Relaxed structures: Li4CrFe3O8

Biaxial strain was applied to Li4CrFe3O8 in the (001) plane. Positive strain is tensile. Indices refer to the conventional cell of the ordered crystal (P2/m). On the hexagonal axes of the simpler crystal in which Cr and Fe aren't told apart, (001) is of the type {0001}. The atoms and the rest of the lattice relaxed, so that the only stress is the imposed one.

Li4CrFe3O8 (P2/m), spin-polarized, relaxed in r2SCAN (VASP):
{"group": "P2/m", "cell": {"a": 5.085, "b": 5.871, "c": 5.099, "beta": 109.42}, "sites": [["Cr", "1c", 0, 0, 0.5], ["Fe", "1f", 0, 0.5, 0.5], ["Fe", "2l", 0.5, 0.2498, 0.5], ["Li", "1d", 0.5, 0, 0], ["Li", "1e", 0.5, 0.5, 0], ["Li", "2i", 0, 0.2477, 0], ["O", "2m", 0.2524, 0, 0.2702], ["O", "2n", 0.2566, 0.5, 0.2659], ["O", "4o", 0.2417, 0.2472, 0.7299]]}

Li4CrFe3O8 (P2/m), spin-polarized, relaxed in PBEsol (VASP) (doubtful):
{"group": "P2/m", "cell": {"a": 4.885, "b": 5.626, "c": 4.986, "beta": 109.0}, "sites": [["Cr", "1c", 0, 0, 0.5], ["Fe", "1f", 0, 0.5, 0.5], ["Fe", "2l", 0.5, 0.2556, 0.5], ["Li", "1d", 0.5, 0, 0], ["Li", "1e", 0.5, 0.5, 0], ["Li", "2i", 0, 0.2519, 0], ["O", "2m", 0.2654, 0, 0.277], ["O", "2n", 0.2547, 0.5, 0.2737], ["O", "4o", 0.2439, 0.254, 0.7254]]}

Li4CrFe3O8 (P2/m), -0.8% biaxial strain in the (001) plane, spin-polarized, relaxed in r2SCAN (VASP):
{"group": "P2/m", "cell": {"a": 5.044, "b": 5.824, "c": 5.114, "beta": 109.22}, "sites": [["Cr", "1c", 0, 0, 0.5], ["Fe", "1f", 0, 0.5, 0.5], ["Fe", "2l", 0.5, 0.2497, 0.5], ["Li", "1d", 0.5, 0, 0], ["Li", "1e", 0.5, 0.5, 0], ["Li", "2i", 0, 0.2493, 0], ["O", "2m", 0.2521, 0, 0.2694], ["O", "2n", 0.2562, 0.5, 0.265], ["O", "4o", 0.2421, 0.2473, 0.7309]]}

Li4CrFe3O8 (P2/m), -0.8% biaxial strain in the (001) plane, spin-polarized, relaxed in PBEsol (VASP) (doubtful):
{"group": "P2/m", "cell": {"a": 4.846, "b": 5.581, "c": 5.005, "beta": 108.78}, "sites": [["Cr", "1c", 0, 0, 0.5], ["Fe", "1f", 0, 0.5, 0.5], ["Fe", "2l", 0.5, 0.2558, 0.5], ["Li", "1d", 0.5, 0, 0], ["Li", "1e", 0.5, 0.5, 0], ["Li", "2i", 0, 0.2515, 0], ["O", "2m", 0.2651, 0, 0.2761], ["O", "2n", 0.2541, 0.5, 0.2724], ["O", "4o", 0.2442, 0.2539, 0.7266]]}

Li4CrFe3O8 (P2/m), -1.6% biaxial strain in the (001) plane, spin-polarized, relaxed in r2SCAN (VASP):
{"group": "P2/m", "cell": {"a": 5.004, "b": 5.777, "c": 5.128, "beta": 109.0}, "sites": [["Cr", "1c", 0, 0, 0.5], ["Fe", "1f", 0, 0.5, 0.5], ["Fe", "2l", 0.5, 0.2498, 0.5], ["Li", "1d", 0.5, 0, 0], ["Li", "1e", 0.5, 0.5, 0], ["Li", "2i", 0, 0.2488, 0], ["O", "2m", 0.2518, 0, 0.2684], ["O", "2n", 0.2559, 0.5, 0.2641], ["O", "4o", 0.2424, 0.2473, 0.7318]]}

Li4CrFe3O8 (P2/m), -1.6% biaxial strain in the (001) plane, spin-polarized, relaxed in PBEsol (VASP) (doubtful):
{"group": "P2/m", "cell": {"a": 4.807, "b": 5.536, "c": 5.027, "beta": 108.55}, "sites": [["Cr", "1c", 0, 0, 0.5], ["Fe", "1f", 0, 0.5, 0.5], ["Fe", "2l", 0.5, 0.2563, 0.5], ["Li", "1d", 0.5, 0, 0], ["Li", "1e", 0.5, 0.5, 0], ["Li", "2i", 0, 0.2511, 0], ["O", "2m", 0.2651, 0, 0.2755], ["O", "2n", 0.2532, 0.5, 0.2708], ["O", "4o", 0.2446, 0.2538, 0.7278]]}

Li4CrFe3O8 (P2/m), -2.4% biaxial strain in the (001) plane, spin-polarized, relaxed in r2SCAN (VASP):
{"group": "P2/m", "cell": {"a": 4.963, "b": 5.73, "c": 5.142, "beta": 108.78}, "sites": [["Cr", "1c", 0, 0, 0.5], ["Fe", "1f", 0, 0.5, 0.5], ["Fe", "2l", 0.5, 0.2499, 0.5], ["Li", "1d", 0.5, 0, 0], ["Li", "1e", 0.5, 0.5, 0], ["Li", "2i", 0, 0.2486, 0], ["O", "2m", 0.2516, 0, 0.2674], ["O", "2n", 0.2555, 0.5, 0.2632], ["O", "4o", 0.2427, 0.2473, 0.7328]]}

Li4CrFe3O8 (P2/m), -2.4% biaxial strain in the (001) plane, spin-polarized, relaxed in PBEsol (VASP) (doubtful):
{"group": "P2/m", "cell": {"a": 4.767, "b": 5.491, "c": 5.051, "beta": 108.28}, "sites": [["Cr", "1c", 0, 0, 0.5], ["Fe", "1f", 0, 0.5, 0.5], ["Fe", "2l", 0.5, 0.2574, 0.5], ["Li", "1d", 0.5, 0, 0], ["Li", "1e", 0.5, 0.5, 0], ["Li", "2i", 0, 0.2507, 0], ["O", "2m", 0.2659, 0, 0.2755], ["O", "2n", 0.2521, 0.5, 0.2688], ["O", "4o", 0.2449, 0.2537, 0.7292]]}

Li4CrFe3O8 (P2/m), -2.4% biaxial strain in the (001) plane, other dimensions held, spin-polarized, relaxed in r2SCAN (VASP):
{"group": "P2/m", "cell": {"a": 4.963, "b": 5.73, "c": 5.086, "beta": 109.0}, "sites": [["Cr", "1c", 0, 0, 0.5], ["Fe", "1f", 0, 0.5, 0.5], ["Fe", "2l", 0.5, 0.2498, 0.5], ["Li", "1d", 0.5, 0, 0], ["Li", "1e", 0.5, 0.5, 0], ["Li", "2i", 0, 0.2488, 0], ["O", "2m", 0.2511, 0, 0.2657], ["O", "2n", 0.2549, 0.5, 0.2615], ["O", "4o", 0.2433, 0.2473, 0.7345]]}

Li4CrFe3O8 (P2/m), -2.4% biaxial strain in the (001) plane, other dimensions held, spin-polarized, relaxed in PBEsol (VASP) (doubtful):
{"group": "P2/m", "cell": {"a": 4.767, "b": 5.491, "c": 4.973, "beta": 108.58}, "sites": [["Cr", "1c", 0, 0, 0.5], ["Fe", "1f", 0, 0.5, 0.5], ["Fe", "2l", 0.5, 0.2567, 0.5], ["Li", "1d", 0.5, 0, 0], ["Li", "1e", 0.5, 0.5, 0], ["Li", "2i", 0, 0.2505, 0], ["O", "2m", 0.2644, 0, 0.2726], ["O", "2n", 0.2519, 0.5, 0.2672], ["O", "4o", 0.2457, 0.2537, 0.7311]]}
